Relaxed structures from a DFT study of GaAs (F-43m) with Ge on 3.7% of the Ga sites (8.1×10²⁰ cm⁻³); periodic array of neutral dopants, at the undoped r2SCAN lattice

They can include metastable forms, forms that only their symmetry keeps from distorting, and reference structures, such as a clean host or a free molecule. Many lattices were held, and may come from another functional.

A doped cell (Ga26GeAs27), relaxed in r2SCAN on the undoped crystal's lattice:
{"group": "F-43m", "cell": {"a": 17.004}, "sites": [["As", "4c", 0.25, 0.25, 0.25], ["As", "16e", 0.0833, 0.0833, 0.5833], ["As", "16e", 0.0847, 0.0847, 0.9153], ["As", "24g", 0.0834, 0.25, 0.75], ["As", "48h", 0.0833, 0.0833, 0.2502], ["Ga", "16e", 0.1666, 0.1666, 0.6666], ["Ga", "16e", 0.1668, 0.1668, 0.3332], ["Ga", "24f", 0, 0, 0.3336], ["Ga", "48h", 0.0006, 0.1672, 0.1672], ["Ge", "4a", 0, 0, 0]]}
